HfPtTe4 (P2/m)

The starting structure is that of PtSe2 (P-3m1), with Se replaced by Te and half of the Pt replaced by Hf in one ordered arrangement.

PBE+D3(BJ): plane-wave DFT (our DFT code), gave the structure
r2SCAN+rVV10: meta-GGA DFT (VASP), at the PBE+D3(BJ) geometry

Computing times, on virtual CPUs of a shared Intel Xeon (Granite Rapids) server
Method | k-points | One run
PBE+D3(BJ) (our DFT code) | 7×10×6 | 4 min on 1 CPU
r2SCAN+rVV10 (VASP) | 7×10×6 | not given
HSE06 (our DFT code) | 4×6×3 | 2.4 min on 4 CPUs
One run is the wall time to compute the 6-atom cell from scratch, at fixed geometry with those k-points, plus any analysis of its bands, orbitals and charges, which differs between methods.

A machine-learned potential finds that this structure, once disturbed, distorts and gains at least 48 meV per atom. The density of states is a broadened average over interpolated bands, and can be 20% or more from the value at the Fermi level itself.

The crystal is monoclinic (P2/m). Its primitive cell in extended XYZ format, in Å:
6
Lattice="6.0845 0 0.0616 0 3.9958 0 0.0663 0 6.6778" pbc="T T T"
Te 1.608 1.998 5.706
Te 4.376 0 4.529
Te 1.775 0 2.21
Te 4.543 1.998 1.033
Hf 0.033 1.998 3.339
Pt 0 0 0

At 0 K, PBE+D3(BJ) finds it unstable, with imaginary vibration at the zone centre (down to 80i cm⁻¹).

Property | Method and value
Formation energy (eV/atom) | PBE+D3(BJ) gives −0.467
Volume per atom (Å³) | PBE+D3(BJ) gives 27.06
Density of states at E_F (states/eV per atom) | PBE+D3(BJ) gives 0.36, r2SCAN+rVV10 gives 0.28
Highest phonon at Γ (cm⁻¹) | PBE+D3(BJ) gives 170

It has no band gap in PBE+D3(BJ), and the states at the Fermi level are mainly Te p and Hf d.